Relaxed structures: SnS2

In SnS2, one Sn atom in 9 was replaced by V, Ta or Bi. All runs used one cell of 27 atoms, in which the atoms and the lattice relaxed.

V substituting for Sn in SnS2 (P-3m1), 1 in 9, spin-polarized, relaxed in r2SCAN+D3(BJ) (VASP):
{"group": "R-3m", "cell": {"a": 10.906, "c": 17.665}, "sites": [["S", "18h", 0.1049, 0.2098, 0.9206], ["S", "18h", 0.1094, 0.5547, 0.9163], ["S", "18h", 0.1106, 0.2212, 0.5845], ["Sn", "6c", 0, 0, 0.3302], ["Sn", "18f", 0, 0.3312, 0], ["V", "3a", 0, 0, 0]]}

V substituting for Sn in SnS2 (P-3m1), 1 in 9, spin-polarized, relaxed in rev-vdW-DF2 (VASP):
{"group": "R-3m", "cell": {"a": 10.987, "c": 17.403}, "sites": [["S", "18h", 0.1034, 0.2068, 0.9187], ["S", "18h", 0.1093, 0.5547, 0.9137], ["S", "18h", 0.1105, 0.221, 0.582], ["Sn", "6c", 0, 0, 0.3298], ["Sn", "18f", 0, 0.331, 0], ["V", "3a", 0, 0, 0]]}

Ta substituting for Sn in SnS2 (P-3m1), 1 in 9, spin-polarized, relaxed in r2SCAN+D3(BJ) (VASP):
{"group": "R-3m", "cell": {"a": 10.971, "c": 17.746}, "sites": [["S", "18h", 0.1068, 0.2136, 0.9195], ["S", "18h", 0.1102, 0.5551, 0.9167], ["S", "18h", 0.1107, 0.2214, 0.5851], ["Sn", "6c", 0, 0, 0.331], ["Sn", "18f", 0, 0.3335, 0], ["Ta", "3a", 0, 0, 0]]}

Ta substituting for Sn in SnS2 (P-3m1), 1 in 9, spin-polarized, relaxed in rev-vdW-DF2 (VASP) (doubtful):
{"group": "R-3m", "cell": {"a": 11.05, "c": 17.51}, "sites": [["S", "18h", 0.1056, 0.2111, 0.9174], ["S", "18h", 0.1103, 0.5551, 0.9143], ["S", "18h", 0.1108, 0.2215, 0.5826], ["Sn", "6c", 0, 0, 0.3309], ["Sn", "18f", 0, 0.3333, 0], ["Ta", "3a", 0, 0, 0]]}

Bi substituting for Sn in SnS2 (P-3m1), 1 in 9, spin-polarized, relaxed in r2SCAN+D3(BJ) (VASP):
{"group": "R-3m", "cell": {"a": 11.053, "c": 17.816}, "sites": [["Bi", "3a", 0, 0, 0], ["S", "18h", 0.0988, 0.5494, 0.5823], ["S", "18h", 0.1108, 0.2216, 0.2519], ["S", "18h", 0.111, 0.5555, 0.2511], ["Sn", "6c", 0, 0, 0.3345], ["Sn", "18f", 0, 0.335, 0]]}

Bi substituting for Sn in SnS2 (P-3m1), 1 in 9, spin-polarized, relaxed in rev-vdW-DF2 (VASP):
{"group": "R-3m", "cell": {"a": 11.136, "c": 17.547}, "sites": [["Bi", "3a", 0, 0, 0], ["S", "18h", 0.0991, 0.5496, 0.5794], ["S", "18h", 0.1108, 0.2217, 0.2495], ["S", "18h", 0.1109, 0.5555, 0.2486], ["Sn", "6c", 0, 0, 0.3344], ["Sn", "18f", 0, 0.3347, 0]]}
